Relaxed structures: MnBi2S4

In MnBi2S4, one Bi atom in 8 was replaced by Ge or Cd. All runs used one cell of 28 atoms, in which the atoms and the lattice relaxed.

MnBi2S4 (I41/amd), spin-polarized, relaxed in HSE06 (our DFT code):
{"group": "I4_1/amd", "origin": 2, "cell": {"a": 7.99, "c": 11.315}, "sites": [["Bi", "8c", 0, 0, 0], ["Mn", "4b", 0, 0.25, 0.375], ["S", "16h", 0, 0.0027, 0.7516]]}

MnBi2S4 (I41/amd), spin-polarized, relaxed in LDA (CP2K):
{"group": "I4_1/amd", "origin": 2, "cell": {"a": 7.802, "c": 11.011}, "sites": [["Bi", "8c", 0, 0, 0], ["Mn", "4b", 0, 0.25, 0.375], ["S", "16h", 0, 0.0069, 0.254]]}

Ge substituting for Bi in MnBi2S4 (I41/amd), 1 in 8, spin-polarized, relaxed in PBEsol (our DFT code):
28
Lattice="-0.0011 5.5117 5.5117 0 5.5038 -5.5038 -10.9688 0.0011 0.0011" pbc="T T T"
S -9.649 4.183 -4.168
Bi -6.817 4.156 -4.106
S -4.051 4.275 -4.081
Mn -2.831 2.763 -2.741
S -4.176 6.837 -1.517
Bi -9.598 4.131 -1.373
S -1.426 4.078 -1.426
S -9.548 6.925 -1.425
Bi -1.41 6.863 -1.398
S -9.649 1.336 -1.321
Bi -6.817 1.398 -1.348
S -6.801 4.183 -1.321
S -4.051 1.423 -1.229
Mn -0.077 0.031 0.031
Mn -5.396 5.498 -0.006
S -1.536 1.327 1.327
S -4.176 3.987 1.334
S -6.765 6.85 1.347
S -6.693 1.43 1.43
Ge -4.111 1.377 1.377
S -9.548 4.079 1.422
Bi -1.41 4.106 1.359
Bi -9.598 6.887 1.383
S -1.464 6.922 1.418
Mn -8.15 2.726 2.726
S -6.896 4.118 4.118
Bi -4.114 4.134 4.134
S -1.332 4.151 4.151

Ge substituting for Bi in MnBi2S4 (I41/amd), 1 in 8, spin-polarized, relaxed in LDA (CP2K):
28
Lattice="0 5.4712 5.4712 0 5.4607 -5.4607 -10.8742 0.0001 0.0001" pbc="T T T"
Bi -6.758 4.123 -4.07
S -9.581 4.162 -4.147
S -4.005 4.24 -4.04
Mn -2.819 2.739 -2.722
S -4.151 6.775 -1.504
S -1.428 4.032 -1.429
Bi -9.515 4.098 -1.362
Bi -1.397 6.806 -1.387
S -9.449 6.883 -1.426
S -9.581 1.313 -1.299
Bi -6.758 1.391 -1.338
S -6.728 4.165 -1.296
S -4.005 1.421 -1.221
Mn -0.084 0.03 0.03
Mn -5.337 5.457 -0.004
S -1.52 1.307 1.307
S -4.151 3.957 1.315
Bi -1.397 4.073 1.345
S -6.686 6.787 1.326
S -6.635 1.429 1.429
Ge -4.078 1.368 1.368
S -9.449 4.034 1.422
Bi -9.515 6.834 1.373
S -1.469 6.881 1.421
Mn -8.072 2.705 2.705
S -6.85 4.081 4.081
Bi -4.078 4.103 4.103
S -1.307 4.126 4.126

Cd substituting for Bi in MnBi2S4 (I41/amd), 1 in 8, spin-polarized, relaxed in PBEsol (our DFT code):
28
Lattice="-0.0079 5.5065 5.5065 0 5.5036 -5.5036 -11.0201 0.0079 0.0079" pbc="T T T"
S -9.686 4.185 -4.159
Bi -6.84 4.159 -4.1
S -4.102 4.183 -4.092
Bi -9.644 4.135 -1.369
S -1.433 4.068 -1.436
S -4.168 6.85 -1.422
S -9.605 6.924 -1.416
Bi -1.429 6.859 -1.4
S -9.686 1.345 -1.319
Bi -6.84 1.404 -1.344
S -4.102 1.412 -1.321
S -6.834 4.196 -1.308
Mn -0.041 0.032 0.032
Mn -5.429 5.531 0.028
S -1.461 1.34 1.34
S -4.168 4.082 1.346
S -6.835 6.848 1.344
S -6.806 1.418 1.418
Cd -4.134 1.38 1.38
S -9.605 4.087 1.421
Bi -1.429 4.103 1.355
Bi -9.648 6.889 1.385
S -1.439 6.92 1.416
Mn -8.229 2.728 2.728
Mn -2.848 8.238 2.734
S -6.925 4.107 4.107
Bi -4.138 4.133 4.133
S -1.351 4.16 4.16

Cd substituting for Bi in MnBi2S4 (I41/amd), 1 in 8, spin-polarized, relaxed in r2SCAN (our DFT code):
28
Lattice="-0.0219 5.5877 5.5877 0 5.6037 -5.6037 -11.1885 0.0219 0.0219" pbc="T T T"
S -9.798 4.24 -4.19
Bi -6.936 4.254 -4.164
S -4.19 4.28 -4.192
S -4.213 7.002 -1.469
S -9.798 1.413 -1.363
Bi -9.795 4.218 -1.386
S -6.972 4.243 -1.361
S -1.43 4.171 -1.433
S -9.793 7.022 -1.407
Bi -1.467 6.974 -1.444
Bi -6.936 1.44 -1.349
S -4.19 1.412 -1.324
Mn -0.03 0.028 0.028
Mn -5.522 5.639 0.035
S -6.901 1.425 1.425
Cd -4.201 1.405 1.405
S -1.501 1.385 1.385
S -4.213 4.135 1.398
S -9.793 4.196 1.419
Bi -1.467 4.16 1.37
Bi -9.806 7.012 1.408
S -6.982 7.008 1.405
S -1.441 6.993 1.389
Mn -8.373 2.782 2.782
Mn -2.902 8.363 2.759
S -7.012 4.209 4.209
Bi -4.212 4.199 4.199
S -1.412 4.189 4.189

Cd substituting for Bi in MnBi2S4 (I41/amd), 1 in 8, spin-polarized, relaxed in LDA (CP2K):
28
Lattice="-0.0001 5.4723 5.4723 0 5.4596 -5.4596 -10.9349 0.0001 0.0001" pbc="T T T"
Bi -6.796 4.112 -4.074
S -9.63 4.158 -4.145
S -4.063 4.142 -4.05
S -1.434 4.027 -1.433
Bi -9.567 4.098 -1.362
S -4.14 6.784 -1.404
Bi -1.406 6.811 -1.376
S -9.509 6.88 -1.418
S -9.63 1.315 -1.302
Bi -6.796 1.385 -1.347
S -4.063 1.41 -1.318
S -6.764 4.171 -1.289
Mn -0.052 0.033 0.033
Mn -5.378 5.48 0.02
S -1.441 1.327 1.327
S -4.14 4.056 1.324
S -6.761 6.776 1.316
S -6.758 1.408 1.408
Cd -4.1 1.368 1.368
S -9.509 4.041 1.42
Bi -1.406 4.083 1.351
Bi -9.568 6.835 1.375
S -1.437 6.891 1.431
Mn -8.15 2.702 2.702
Mn -2.823 8.189 2.73
S -6.877 4.064 4.064
Bi -4.101 4.104 4.104
S -1.323 4.145 4.145
